Relaxed structures: TiNb2TaC4

One point defect at a time was put into TiNb2TaC4: Ti vacancy; Ta vacancy; Ti-on-Ta antisite. The perfect cell has 32 atoms. Its lattice was held, and the atoms relaxed.

A neutral Ti vacancy in TiNb2TaC4 (P2/m), 32-atom cell, relaxed in r2SCAN:
{"group": "C2/m", "cell": {"a": 10.87, "b": 12.557, "c": 6.282, "beta": 125.17}, "sites": [["C", "4i", 0.2482, 0.5, 0.7464], ["C", "4i", 0.2485, 0.5, 0.2503], ["C", "8j", 0.0006, 0.13, 0.247], ["C", "8j", 0.0011, 0.3763, 0.2558], ["C", "8j", 0.2484, 0.2499, 0.7463], ["Nb", "2a", 0, 0, 0], ["Nb", "2b", 0, 0.5, 0], ["Nb", "4g", 0, 0.2569, 0], ["Nb", "8j", 0.2413, 0.1231, 0.9891], ["Ta", "8j", 0.2419, 0.1232, 0.4941], ["Ti", "2d", 0, 0.5, 0.5], ["Ti", "4h", 0, 0.2508, 0.5]]}

A neutral Ti vacancy in TiNb2TaC4 (P2/m), 32-atom cell, relaxed in PBEsol:
{"group": "C2/m", "cell": {"a": 10.797, "b": 12.476, "c": 6.24, "beta": 125.19}, "sites": [["C", "4i", 0.2479, 0.5, 0.7466], ["C", "4i", 0.2495, 0.5, 0.2507], ["C", "8j", 0.0004, 0.129, 0.248], ["C", "8j", 0.0008, 0.3761, 0.2558], ["C", "8j", 0.2482, 0.2499, 0.7467], ["Nb", "2a", 0, 0, 0], ["Nb", "2b", 0, 0.5, 0], ["Nb", "4g", 0, 0.2558, 0], ["Nb", "8j", 0.2431, 0.1235, 0.9912], ["Ta", "8j", 0.2435, 0.1236, 0.4955], ["Ti", "2d", 0, 0.5, 0.5], ["Ti", "4h", 0, 0.2505, 0.5]]}

A neutral Ta vacancy in TiNb2TaC4 (P2/m), 32-atom cell, relaxed in PBEsol:
{"group": "C2/m", "cell": {"a": 10.797, "b": 12.476, "c": 6.24, "beta": 125.19}, "sites": [["C", "4i", 0.247, 0.5, 0.2486], ["C", "4i", 0.2498, 0.5, 0.7452], ["C", "8j", 0.0016, 0.1278, 0.2487], ["C", "8j", 0.002, 0.3754, 0.2544], ["C", "8j", 0.2496, 0.2497, 0.7453], ["Nb", "2a", 0, 0, 0], ["Nb", "2b", 0, 0.5, 0], ["Nb", "4g", 0, 0.2556, 0], ["Nb", "8j", 0.2424, 0.1229, 0.9886], ["Ta", "2d", 0, 0.5, 0.5], ["Ta", "4h", 0, 0.2476, 0.5], ["Ti", "8j", 0.2437, 0.1236, 0.495]]}

A neutral Ti-on-Ta antisite in TiNb2TaC4 (P2/m), 32-atom cell, relaxed in r2SCAN:
{"group": "C2/m", "cell": {"a": 10.87, "b": 12.557, "c": 6.282, "beta": 125.17}, "sites": [["C", "4i", 0.2478, 0, 0.7441], ["C", "4i", 0.2487, 0.5, 0.7447], ["C", "8j", 0.0022, 0.375, 0.2543], ["C", "8j", 0.0022, 0.1244, 0.2557], ["C", "8j", 0.2491, 0.25, 0.745], ["Nb", "2a", 0, 0, 0], ["Nb", "2b", 0, 0.5, 0], ["Nb", "4g", 0, 0.251, 0], ["Nb", "8j", 0.2478, 0.1245, 0.9967], ["Ta", "2d", 0, 0.5, 0.5], ["Ta", "4h", 0, 0.2492, 0.5], ["Ti", "2c", 0, 0, 0.5], ["Ti", "8j", 0.248, 0.1245, 0.4987]]}

A neutral Ti-on-Ta antisite in TiNb2TaC4 (P2/m), 32-atom cell, relaxed in PBEsol:
{"group": "C2/m", "cell": {"a": 10.797, "b": 12.476, "c": 6.24, "beta": 125.19}, "sites": [["C", "4i", 0.2476, 0, 0.7435], ["C", "4i", 0.249, 0.5, 0.7447], ["C", "8j", 0.0024, 0.124, 0.2557], ["C", "8j", 0.0024, 0.3749, 0.2539], ["C", "8j", 0.2494, 0.25, 0.7449], ["Nb", "2a", 0, 0, 0], ["Nb", "2b", 0, 0.5, 0], ["Nb", "4g", 0, 0.2505, 0], ["Nb", "8j", 0.2483, 0.1245, 0.9972], ["Ta", "2d", 0, 0.5, 0.5], ["Ta", "4h", 0, 0.2491, 0.5], ["Ti", "2c", 0, 0, 0.5], ["Ti", "8j", 0.2484, 0.1245, 0.4991]]}
